Li2Ca4ZnCd (R-3m)

Li2Ca4ZnCd was built from Li2Ca4HgCd (R-3m; itself made from LiCa2Cd by substitution) by replacing Hg by Zn.

How was it computed?
The geometry is from PBEsol (GPAW, 550 eV cutoff) under symmetry constraints. Values from the machine-learned potential PET-MAD-S 1.6 and PBE+D3 (VASP) follow a separate relaxation.

Computing times, on virtual CPUs of a shared server
Method | k-points | One run
PBEsol (GPAW) | 9×9×9 | 9 min on 8 CPUs
PBE+D3 (VASP) | 9×9×9 | not given
PET-MAD-S 1.6 | n/a | under 1 s on 1 CPU
One run is the wall time to compute the 8-atom cell from scratch, at fixed geometry with those k-points, plus any analysis of its bands, orbitals and charges, which differs between methods.

The density of states is a broadened average over interpolated bands, and can be 20% or more from the value at the Fermi level itself.

Where are the atoms?
data_Li2Ca4ZnCd
_symmetry_space_group_name_H-M 'R-3m'
_symmetry_Int_Tables_number 166
_cell_length_a 5.335
_cell_length_b 5.335
_cell_length_c 26.165
_cell_angle_alpha 90
_cell_angle_beta 90
_cell_angle_gamma 120
loop_
_atom_site_label
_atom_site_fract_x
_atom_site_fract_y
_atom_site_fract_z
Li1 0 0 0.2527
Ca1 0 0 0.3777
Ca2 0 0 0.1275
Cd1 0 0 0
Zn1 0 0 0.5

What does the calculation predict?
Formation energy (eV/atom): PBEsol gives −0.138, PET-MAD-S 1.6 gives −0.179, PBE+D3 gives −0.192
Volume per atom (Å³): PBEsol gives 26.87, PET-MAD-S 1.6 gives 27.62, PBE+D3 gives 27.07
Bulk modulus (GPa): PET-MAD-S 1.6 gives 26
Density of states at E_F (states/eV per atom): PBEsol gives 0.97, PBE+D3 gives 0.97
Shear modulus (GPa): PET-MAD-S 1.6 gives 16
Highest phonon at Γ (cm⁻¹): PET-MAD-S 1.6 gives 269

It has no band gap in PBEsol.

What is known of its stability?
At 0 K, local-orbital PBE in the program SIESTA finds no imaginary vibration at the zone centre.